K2Cd3SnP4 (Cm)

The starting structure is a calculated one, made by putting other elements into a structure from the Materials Project or the Crystallography Open Database and relaxing it with the learned potential PET-OMat.

How was it computed?
We optimised the atoms and lattice with plane-wave r2SCAN in our DFT code, keeping the symmetry. We then ran the hybrid HISS (our DFT code) on the result. For comparison we relaxed it with PBEsol (our DFT code).

Computing times, on virtual CPUs of a shared AMD EPYC server
Method | k-points | One run
r2SCAN (our DFT code) | 6×4×6 | 2.1 min on 1 CPU
r2SCAN (VASP) | 6×4×6 | not given
PBEsol (our DFT code) | 6×4×6 | 85 s on 1 CPU
r2SCAN (our DFT code, second run) | 6×4×6 | 70 s on 1 CPU
HISS (our DFT code) | 4×2×4 | 82 s on 2 CPUs
HSE06 (our DFT code) | 4×2×4 | 81 s on 2 CPUs
HSE06 (VASP) | 4×2×4 | not given
One run is the wall time to compute the 10-atom cell from scratch, at fixed geometry with those k-points, plus any analysis of its bands, orbitals and charges, which differs between methods. Semilocal runs correct the energies, forces and stresses of HISS (our DFT code), HSE06 (our DFT code) and HSE06 (VASP) for a coarse k-mesh, and a single run's time leaves them out.

The formation energy's elemental references include orthorhombic P. HISS is a doubly range-separated hybrid on PBE, with exact exchange only at middle range.

Where are the atoms?
Monoclinic, Cm (No. 8), with a = 17.769 Å, b = 4.313 Å, c = 7.498 Å, β = 114.9°
P 2a (0.1282, 0, 0.793), 2a (0.3576, 0, 0.685), 2a (0.6508, 0, 0.311), 2a (0.8603, 0, 0.190)
K 2a (0.9999, 0, 0.001), 2a (0.4972, 0, 0.489)
Cd 2a (0.1689, 0, 0.512), 2a (0.2995, 0, 0.975), 2a (0.6690, 0, 0.985)
Sn 2a (0.8095, 0, 0.460)

What does the calculation predict?
Band gap (eV): r2SCAN gives 0.00, HISS gives 0.38, PBEsol gives 0.00
Formation energy (eV/atom): r2SCAN gives −0.374, PBEsol gives −0.266
Volume per atom (Å³): r2SCAN gives 26.05, PBEsol gives 25.29
Bulk modulus (GPa): PBEsol gives 38
Harmonic-mean electron mass (m_e): HISS gives 0.133
Harmonic-mean hole mass (m_e): HISS gives 0.24

It has no band gap in r2SCAN.

What is known of its stability?
At 0 K, PBEsol finds no imaginary vibration at the zone centre.